Relaxed structures: TaWTe4

Biaxial strain was applied to a sheet of TaWTe4 in its plane. Positive strain is tensile. Only the atoms relaxed in the strained cells.

A sheet of TaWTe4, relaxed in PBE (VASP):
6
Lattice="6.2608 0 0 0 3.6144 0 0 0 16.7574" pbc="T T F"
Te 1.056 1.807 6.471
Te 4.158 0 6.613
Ta 0.109 0 8.377
W 3.027 1.807 8.377
Te 4.158 0 10.142
Te 1.056 1.807 10.284

A sheet of TaWTe4, -1.5% biaxial strain in its plane, relaxed in PBE (VASP):
6
Lattice="6.1675 0 0 0 3.5601 0 0 0 16.7574" pbc="T T F"
Te 1.04 1.78 6.442
Te 4.097 0 6.595
Ta 0.111 0 8.377
W 2.977 1.78 8.377
Te 4.097 0 10.16
Te 1.04 1.78 10.313

A sheet of TaWTe4, -1.5% biaxial strain in its plane, relaxed in PBEsol (Quantum ESPRESSO):
6
Lattice="6.0645 0 0 0 3.4981 0 0 0 16.7574" pbc="T T F"
Te 1.022 1.749 6.44
Te 4.031 0 6.593
Ta 0.106 0 8.377
W 2.929 1.749 8.377
Te 4.031 0 10.162
Te 1.022 1.749 10.315

A sheet of TaWTe4, +1.5% biaxial strain in its plane, relaxed in PBE (VASP):
6
Lattice="6.3553 0 0 0 3.6685 0 0 0 16.7574" pbc="T T F"
Te 1.075 1.834 6.503
Te 4.219 0 6.63
Ta 0.1 0 8.377
W 3.083 1.834 8.377
Te 4.219 0 10.125
Te 1.075 1.834 10.252

A sheet of TaWTe4, +1.5% biaxial strain in its plane, relaxed in PBEsol (Quantum ESPRESSO):
6
Lattice="6.2492 0 0 0 3.6046 0 0 0 16.7574" pbc="T T F"
Te 1.054 1.802 6.497
Te 4.152 0 6.63
Ta 0.101 0 8.377
W 3.028 1.802 8.377
Te 4.152 0 10.125
Te 1.054 1.802 10.258

A sheet of TaWTe4, +3% biaxial strain in its plane, relaxed in PBE (VASP):
6
Lattice="6.4492 0 0 0 3.7227 0 0 0 16.7574" pbc="T T F"
Te 1.094 1.861 6.535
Te 4.278 0 6.641
Ta 0.084 0 8.377
W 3.145 1.861 8.377
Te 4.278 0 10.114
Te 1.094 1.861 10.22

A sheet of TaWTe4, +3% biaxial strain in its plane, relaxed in PBEsol (Quantum ESPRESSO):
6
Lattice="6.3416 0 0 0 3.6579 0 0 0 16.7574" pbc="T T F"
Te 1.072 1.829 6.53
Te 4.211 0 6.644
Ta 0.089 0 8.377
W 3.086 1.829 8.377
Te 4.211 0 10.111
Te 1.072 1.829 10.225
